Relaxed structures: WMoCo3Ru3

Hydrostatic pressure was applied to WMoCo3Ru3. The atoms and the lattice relaxed at each pressure.

WMoCo3Ru3 (P-6m2), relaxed in PBE (VASP):
{"group": "P-6m2", "cell": {"a": 5.346, "c": 4.217}, "sites": [["Co", "3k", 0.1645, 0.329, 0.5], ["Mo", "1a", 0, 0, 0], ["Ru", "3j", 0.0112, 0.5056, 0], ["W", "1f", "2/3", "1/3", 0.5]]}

WMoCo3Ru3 (P-6m2), at 5 GPa, relaxed in PBE (VASP):
{"group": "P-6m2", "cell": {"a": 5.315, "c": 4.195}, "sites": [["Co", "3k", 0.3292, 0.1646, 0.5], ["Mo", "1a", 0, 0, 0], ["Ru", "3j", 0.5056, 0.0112, 0], ["W", "1d", "1/3", "2/3", 0.5]]}

WMoCo3Ru3 (P-6m2), at 10 GPa, relaxed in PBE (VASP):
{"group": "P-6m2", "cell": {"a": 5.286, "c": 4.174}, "sites": [["Co", "3k", 0.3294, 0.1647, 0.5], ["Mo", "1a", 0, 0, 0], ["Ru", "3j", 0.5056, 0.0112, 0], ["W", "1d", "1/3", "2/3", 0.5]]}

WMoCo3Ru3 (P-6m2), at 20 GPa, relaxed in PBE (VASP):
{"group": "P-6m2", "cell": {"a": 5.235, "c": 4.137}, "sites": [["Co", "3k", 0.3297, 0.1648, 0.5], ["Mo", "1a", 0, 0, 0], ["Ru", "3j", 0.5056, 0.0112, 0], ["W", "1d", "1/3", "2/3", 0.5]]}
